Monoclinic WNb3STe7 from first principles

WNb3STe7 was modelled from WMo3STe7 (Pm; itself made from MoTe2 by substitution) by replacing Mo by Nb.

How was it computed?
r2SCAN+rVV10: meta-GGA DFT (VASP), gave the structure
rev-vdW-DF2: plane-wave DFT (VASP), relaxed for itself
LDA: plane-wave DFT (GPAW), at the r2SCAN+rVV10 geometry

Computing times, on virtual CPUs of a shared Intel Xeon server
Method | k-points | One run
r2SCAN+rVV10 (VASP) | 5×9×2 | not given
rev-vdW-DF2 (VASP) | 5×9×2 | not given
LDA (GPAW) | 5×9×2 | 4.8 min on 2 CPUs
r2SCAN (VASP) | 5×9×2 | not given
One run is the wall time to compute the 12-atom cell from scratch, at fixed geometry with those k-points, plus any analysis of its bands, orbitals and charges, which differs between methods.

The formation energy's elemental references include the S8 molecule. The density of states is a broadened average over interpolated bands, and can be 20% or more from the value at the Fermi level itself.

Where are the atoms?
The crystal is monoclinic (Pm). Its primitive cell in POSCAR format:
WNb3STe7
1.0
0 -0.1568 6.501
3.48 0 0
0 13.6095 -0.0635
S Nb Te W
1 3 7 1
Direct
0.5566 0 0.0858
0.7813 0.5 0.0074
0.7059 0 0.4922
0.3336 0.5 0.5023
0.3927 0.5 0.8939
0.899 0 0.8595
0.0829 0.5 0.1582
0.4521 0 0.6529
0.5828 0.5 0.34
0.9543 0.5 0.6071
0.0841 0 0.3884
0.1748 0 0.0123

What does the calculation predict?
Property | r2SCAN+rVV10 | rev-vdW-DF2 | LDA
Formation energy (eV/atom) | −0.443 | −0.389 | n/a
Volume per atom (Å³) | 25.66 | 25.32 | n/a
Density of states within 0.4 eV of E_F (states/eV per atom) | 0.53 | 0.55 | 0.58

It has no band gap in r2SCAN+rVV10, and the states at the Fermi level are mainly Nb d and Te p.